Relaxed structures: TaPd5Al

In TaPd5Al, one Ta atom in 4 was replaced by V, Zr or Nb. All runs used one cell of 28 atoms, in which the atoms and the lattice relaxed.

TaPd5Al (P4/mmm), relaxed in r2SCAN (VASP):
{"group": "P4/mmm", "cell": {"a": 3.985, "c": 6.866}, "sites": [["Al", "1d", 0.5, 0.5, 0.5], ["Pd", "1c", 0.5, 0.5, 0], ["Pd", "4i", 0, 0.5, 0.2786], ["Ta", "1a", 0, 0, 0]]}

TaPd5Al (P4/mmm), relaxed in PBEsol (VASP):
{"group": "P4/mmm", "cell": {"a": 3.957, "c": 6.836}, "sites": [["Al", "1d", 0.5, 0.5, 0.5], ["Pd", "1c", 0.5, 0.5, 0], ["Pd", "4i", 0, 0.5, 0.2775], ["Ta", "1a", 0, 0, 0]]}

V substituting for Ta in TaPd5Al (P4/mmm), 1 in 4, spin-polarized, relaxed in r2SCAN (VASP):
{"group": "I4/mmm", "cell": {"a": 7.959, "c": 13.711}, "sites": [["Al", "8f", 0.25, 0.25, 0.25], ["Pd", "8h", 0.2473, 0.2473, 0.5], ["Pd", "16n", 0, 0.25, 0.1385], ["Pd", "16n", 0, 0.25, 0.36], ["Ta", "2b", 0, 0, 0.5], ["Ta", "4c", 0, 0.5, 0], ["V", "2a", 0, 0, 0]]}

V substituting for Ta in TaPd5Al (P4/mmm), 1 in 4, spin-polarized, relaxed in PBEsol (VASP):
{"group": "I4/mmm", "cell": {"a": 7.897, "c": 13.643}, "sites": [["Al", "8f", 0.25, 0.25, 0.25], ["Pd", "8h", 0.2485, 0.2485, 0.5], ["Pd", "16n", 0, 0.2485, 0.1375], ["Pd", "16n", 0, 0.2503, 0.3607], ["Ta", "2b", 0, 0, 0.5], ["Ta", "4c", 0, 0.5, 0], ["V", "2a", 0, 0, 0]]}

Zr substituting for Ta in TaPd5Al (P4/mmm), 1 in 4, relaxed in r2SCAN (VASP):
{"group": "I4/mmm", "cell": {"a": 7.995, "c": 13.743}, "sites": [["Al", "8f", 0.25, 0.25, 0.25], ["Pd", "8h", 0.2474, 0.2474, 0.5], ["Pd", "16n", 0, 0.2488, 0.3606], ["Pd", "16n", 0, 0.2541, 0.1405], ["Ta", "2b", 0, 0, 0.5], ["Ta", "4c", 0, 0.5, 0], ["Zr", "2a", 0, 0, 0]]}

Zr substituting for Ta in TaPd5Al (P4/mmm), 1 in 4, relaxed in PBEsol (VASP):
{"group": "I4/mmm", "cell": {"a": 7.937, "c": 13.686}, "sites": [["Al", "8f", 0.25, 0.25, 0.25], ["Pd", "8h", 0.2476, 0.2476, 0.5], ["Pd", "16n", 0, 0.2489, 0.3612], ["Pd", "16n", 0, 0.2539, 0.1399], ["Ta", "2b", 0, 0, 0.5], ["Ta", "4c", 0, 0.5, 0], ["Zr", "2a", 0, 0, 0]]}

Nb substituting for Ta in TaPd5Al (P4/mmm), 1 in 4, relaxed in r2SCAN (VASP):
{"group": "I4/mmm", "cell": {"a": 7.969, "c": 13.739}, "sites": [["Al", "8f", 0.25, 0.25, 0.25], ["Nb", "2a", 0, 0, 0], ["Pd", "8h", 0.2497, 0.2497, 0.5], ["Pd", "16n", 0, 0.2499, 0.3606], ["Pd", "16n", 0, 0.2503, 0.1396], ["Ta", "2b", 0, 0, 0.5], ["Ta", "4c", 0, 0.5, 0]]}

Nb substituting for Ta in TaPd5Al (P4/mmm), 1 in 4, relaxed in PBEsol (VASP):
{"group": "I4/mmm", "cell": {"a": 7.914, "c": 13.676}, "sites": [["Al", "8f", 0.25, 0.25, 0.25], ["Nb", "2a", 0, 0, 0], ["Pd", "8h", 0.2497, 0.2497, 0.5], ["Pd", "16n", 0, 0.2499, 0.3611], ["Pd", "16n", 0, 0.2502, 0.139], ["Ta", "2b", 0, 0, 0.5], ["Ta", "4c", 0, 0.5, 0]]}
